Relaxed structures: Hf3ZrO8

In Hf3ZrO8, one Hf atom in 6 (site 1 of 2) was replaced by Sc, In or Bi. All runs used one cell of 24 atoms, in which the atoms and the lattice relaxed.

Sc substituting for Hf (site 1 of 2) in Hf3ZrO8 (Pmm2), 1 in 6, relaxed in PBEsol:
{"group": "Amm2", "cell": {"a": 7.172, "b": 7.158, "c": 10.26}, "sites": [["Hf", "2a", 0, 0, 0.4987], ["Hf", "8f", 0.2468, 0.2499, 0.2498], ["O", "4c", 0.2495, 0, 0.6003], ["O", "4c", 0.2496, 0, 0.103], ["O", "4c", 0.2501, 0, 0.3513], ["O", "4c", 0.2557, 0, 0.849], ["O", "4d", 0, 0.2422, 0.6481], ["O", "4d", 0, 0.2485, 0.3959], ["O", "4e", 0.5, 0.248, 0.6518], ["O", "4e", 0.5, 0.2488, 0.4007], ["Sc", "2a", 0, 0, 0.9987], ["Zr", "2b", 0.5, 0, 0.002], ["Zr", "2b", 0.5, 0, 0.5014]]}

In substituting for Hf (site 1 of 2) in Hf3ZrO8 (Pmm2), 1 in 6, spin-polarized, relaxed in PBEsol:
{"group": "Amm2", "cell": {"a": 7.217, "b": 7.194, "c": 10.306}, "sites": [["Hf", "2a", 0, 0, 0.5012], ["Hf", "8f", 0.2533, 0.2494, 0.25], ["In", "2a", 0, 0, 0.0012], ["O", "4c", 0.2473, 0, 0.3492], ["O", "4c", 0.2513, 0, 0.5973], ["O", "4c", 0.2523, 0, 0.1034], ["O", "4c", 0.2666, 0, 0.8452], ["O", "4d", 0, 0.2349, 0.6571], ["O", "4d", 0, 0.2477, 0.3999], ["O", "4e", 0.5, 0.2459, 0.3986], ["O", "4e", 0.5, 0.25, 0.6489], ["Zr", "2b", 0.5, 0, 0.5005], ["Zr", "2b", 0.5, 0, 0.9979]]}

Bi substituting for Hf (site 1 of 2) in Hf3ZrO8 (Pmm2), 1 in 6, spin-polarized, relaxed in PBEsol:
{"group": "Amm2", "cell": {"a": 7.213, "b": 7.203, "c": 10.47}, "sites": [["Bi", "2a", 0, 0, 0.9975], ["Hf", "2a", 0, 0, 0.5066], ["Hf", "8f", 0.2526, 0.2484, 0.2499], ["O", "4c", 0.2501, 0, 0.5976], ["O", "4c", 0.2573, 0, 0.8462], ["O", "4c", 0.2593, 0, 0.1067], ["O", "4c", 0.2603, 0, 0.348], ["O", "4d", 0, 0.2357, 0.3944], ["O", "4d", 0, 0.2395, 0.654], ["O", "4e", 0.5, 0.2447, 0.6516], ["O", "4e", 0.5, 0.2485, 0.9013], ["Zr", "2b", 0.5, 0, 0.4998], ["Zr", "2b", 0.5, 0, 0.9969]]}
